MgSn2Se2Te (P3m1)

This crystal was modelled from PbSn2Se2Te (P3m1; itself made from PbSn2Se3 by substitution) by replacing Pb by Mg.

How was it computed?
Structure relaxed by r2SCAN in our DFT code. Relaxed separately: PBEsol (our DFT code) and the machine-learned potential PET-OMAD-S.

Computing times, on virtual CPUs of a shared AMD EPYC server
Method | k-points | One run
r2SCAN (our DFT code) | 11×11×4 | 91 s on 1 CPU
r2SCAN (VASP) | 11×11×4 | not given
PBEsol (our DFT code) | 11×11×4 | 85 s on 1 CPU
HSE06 (our DFT code) | 10×10×4 | 1.9 min on 8 CPUs
PET-OMAD-S | n/a | under 1 s on 1 CPU
One run is the wall time to compute the 6-atom cell from scratch, at fixed geometry with those k-points, plus any analysis of its bands, orbitals and charges, which differs between methods.

The density of states is a broadened average over interpolated bands, and can be 20% or more from the value at the Fermi level itself.

What does the calculation predict?
Formation energy (eV/atom): r2SCAN gives −0.617, PBEsol gives −0.586, PET-OMAD-S gives −0.596
Volume per atom (Å³): r2SCAN gives 27.22, PBEsol gives 26.23, PET-OMAD-S gives 26.14
Bulk modulus (GPa): PET-OMAD-S gives 49
Density of states at E_F (states/eV per atom): r2SCAN gives 0.01, PBEsol gives 0.02

It has no band gap in r2SCAN. Local-orbital rev-vdW-DF2 in the program CP2K has no result, as it failed a test of convergence. r2SCAN+SOC in our DFT code has no result, as its electronic state failed the program's own checks.

What is known of its stability?
At 0 K, PET-OMAD-S finds no imaginary vibration in a supercell of 24 atoms.

Where are the atoms?
data_MgSn2Se2Te
_symmetry_space_group_name_H-M 'P3m1'
_symmetry_Int_Tables_number 156
_cell_length_a 4.235
_cell_length_b 4.235
_cell_length_c 10.516
_cell_angle_alpha 90
_cell_angle_beta 90
_cell_angle_gamma 120
loop_
_atom_site_label
_atom_site_fract_x
_atom_site_fract_y
_atom_site_fract_z
Se1 0.6667 0.3333 0.1428
Se2 0.3333 0.6667 0.4872
Sn1 0.6667 0.3333 0.6659
Sn2 0 0 0.3336
Te1 0 0 0.8445
Mg1 0.3333 0.6667 0.0261